Monoclinic Ta5WC2N4 from first principles

Ta5WC2N4 was derived from Ta5NbC2N4 (Cm; itself made from TaN by substitution) by replacing Nb by W.

VASP relaxed the cell in PBE, with PBE PAW potentials (C, N, Ta_pv, W_sv), a 520 eV cutoff, Gaussian smearing of 0.1 eV. A copy was also relaxed with the machine-learned potential PET-OMat-S.

Computing times, on virtual CPUs of a shared server
Method | k-points | One run
PBE (VASP) | 6×6×7 | 2 min on 4 CPUs
r2SCAN (VASP) | 6×6×7 | 4.1 min on 4 CPUs
PET-OMat-S | n/a | under 1 s on 1 CPU
One run is the wall time to compute the 12-atom cell from scratch, at fixed geometry with those k-points, plus any analysis of its bands, orbitals and charges, which differs between methods.

The density of states is a broadened average over interpolated bands, and can be 20% or more from the value at the Fermi level itself. The formation energy's elemental references include diamond-cubic C.

Property | PBE | PET-OMat-S
Formation energy (eV/atom) | −0.839 | −0.823
Volume per atom (Å³) | 11.65 | 11.62
Bulk modulus (GPa) | n/a | 302
Density of states within 0.4 eV of E_F (states/eV per atom) | 0.15 | n/a

It has no band gap in PBE, and the states at the Fermi level are mainly Ta d and W d.

At 0 K, PET-OMat-S finds no imaginary vibration in a supercell of 24 atoms.

The crystal is monoclinic (Cm). Its primitive cell in POSCAR format:
Ta5WC2N4
1.0
2.6666 2.917 -4.5637
2.6666 -2.917 -4.5637
-5.2497 0 -0.001
C N W Ta
2 4 1 5
Direct
0.1911 0.1911 0.382
0.5005 0.5005 0.608
0.8081 0.8081 0.0007
0.6971 0.6971 0.3916
0.001 0.001 0.6165
0.3042 0.3042 0.9993
0.9984 0.9984 0.9977
0.0864 0.5811 0.3344
0.9163 0.4164 0.6657
0.4994 0.4994 0.0041
0.5811 0.0864 0.3344
0.4164 0.9163 0.6657